Relaxed structures: ScGa2PO7

A uniaxial stress strained ScGa2PO7 along [010]. Positive strain is tensile. Indices refer to the conventional cell of the ordered crystal (Cm). On the hexagonal axes of the simpler crystal in which Sc and Ga aren't told apart, [010] is of the type <11-20>. The atoms and the rest of the lattice relaxed, so that the only stress is the imposed one.

ScGa2PO7 (Cm), -1.5% uniaxial strain along [010], relaxed in LDA (VASP):
{"group": "Cm", "cell": {"a": 6.477, "b": 7.529, "c": 5.386, "beta": 108.57}, "sites": [["Ga", "4b", 0.2706, 0.2969, 0.5837], ["O", "2a", 0.2531, 0.5, 0.3879], ["O", "2a", 0.287, 0, 0.9711], ["O", "2a", 0.3876, 0.5, 0.9047], ["O", "4b", 0.0405, 0.3043, 0.7221], ["O", "4b", 0.1333, 0.1709, 0.2714], ["P", "2a", 0.1184, 0, 0.1137], ["Sc", "2a", 0.0966, 0.5, 0.9999]]}

ScGa2PO7 (Cm), -0.75% uniaxial strain along [010], relaxed in LDA (VASP):
{"group": "Cm", "cell": {"a": 6.472, "b": 7.587, "c": 5.376, "beta": 108.71}, "sites": [["Ga", "4b", 0.271, 0.2979, 0.5829], ["O", "2a", 0.2517, 0.5, 0.3866], ["O", "2a", 0.2875, 0, 0.9728], ["O", "2a", 0.388, 0.5, 0.904], ["O", "4b", 0.0408, 0.3041, 0.7219], ["O", "4b", 0.1331, 0.1697, 0.2731], ["P", "2a", 0.1187, 0, 0.1153], ["Sc", "2a", 0.0958, 0.5, 0.997]]}

ScGa2PO7 (Cm), +0.75% uniaxial strain along [010], relaxed in LDA (VASP):
{"group": "Cm", "cell": {"a": 6.462, "b": 7.701, "c": 5.353, "beta": 108.99}, "sites": [["Ga", "4b", 0.2719, 0.2998, 0.5812], ["O", "2a", 0.2492, 0.5, 0.3841], ["O", "2a", 0.2882, 0, 0.9762], ["O", "2a", 0.3885, 0.5, 0.9027], ["O", "4b", 0.0414, 0.3037, 0.7216], ["O", "4b", 0.1327, 0.1672, 0.2765], ["P", "2a", 0.1193, 0, 0.1186], ["Sc", "2a", 0.094, 0.5, 0.9914]]}

ScGa2PO7 (Cm), +1.5% uniaxial strain along [010], relaxed in LDA (VASP):
{"group": "Cm", "cell": {"a": 6.458, "b": 7.759, "c": 5.341, "beta": 109.12}, "sites": [["Ga", "4b", 0.2724, 0.3007, 0.5804], ["O", "2a", 0.2481, 0.5, 0.383], ["O", "2a", 0.2886, 0, 0.9777], ["O", "2a", 0.3887, 0.5, 0.902], ["O", "4b", 0.0418, 0.3036, 0.7214], ["O", "4b", 0.1325, 0.1661, 0.2781], ["P", "2a", 0.1196, 0, 0.1202], ["Sc", "2a", 0.0932, 0.5, 0.9887]]}

ScGa2PO7 (Cm), +1.5% uniaxial strain along [010], other dimensions held, relaxed in LDA (VASP):
{"group": "Cm", "cell": {"a": 6.467, "b": 7.759, "c": 5.365, "beta": 108.86}, "sites": [["Ga", "4b", 0.2721, 0.3003, 0.5795], ["O", "2a", 0.2476, 0.5, 0.3832], ["O", "2a", 0.2892, 0, 0.9788], ["O", "2a", 0.3895, 0.5, 0.9038], ["O", "4b", 0.0413, 0.3038, 0.7208], ["O", "4b", 0.1328, 0.1661, 0.278], ["P", "2a", 0.1195, 0, 0.1202], ["Sc", "2a", 0.0935, 0.5, 0.989]]}
